Relaxed structures: Mg2GeSiO6

In Mg2GeSiO6, every Si atom was replaced by Sn or Hf. Each began in the structure of Mg2GeSiO6, and the atoms and the lattice relaxed within its symmetry.

Mg2GeSiO6 (R3), relaxed in r2SCAN:
{"group": "R3", "cell": {"a": 4.842, "c": 13.625}, "sites": [["Ge", "3a", 0, 0, 0.1547], ["Mg", "3a", 0, 0, 0.358], ["Mg", "3a", 0, 0, 0.6396], ["O", "9b", 0.0187, 0.3046, 0.7586], ["O", "9b", 0.0424, 0.7087, 0.9094], ["Si", "3a", 0, 0, 0.8436]]}

Mg2GeHfO6 (R3), relaxed in r2SCAN:
{"group": "R3", "cell": {"a": 5.137, "c": 13.806}, "sites": [["Ge", "3a", 0, 0, 0.8502], ["Hf", "3a", 0, 0, 0.1424], ["Mg", "3a", 0, 0, 0.3552], ["Mg", "3a", 0, 0, 0.6421], ["O", "9b", 0.0409, 0.3374, 0.9147], ["O", "9b", 0.0493, 0.6772, 0.422]]}
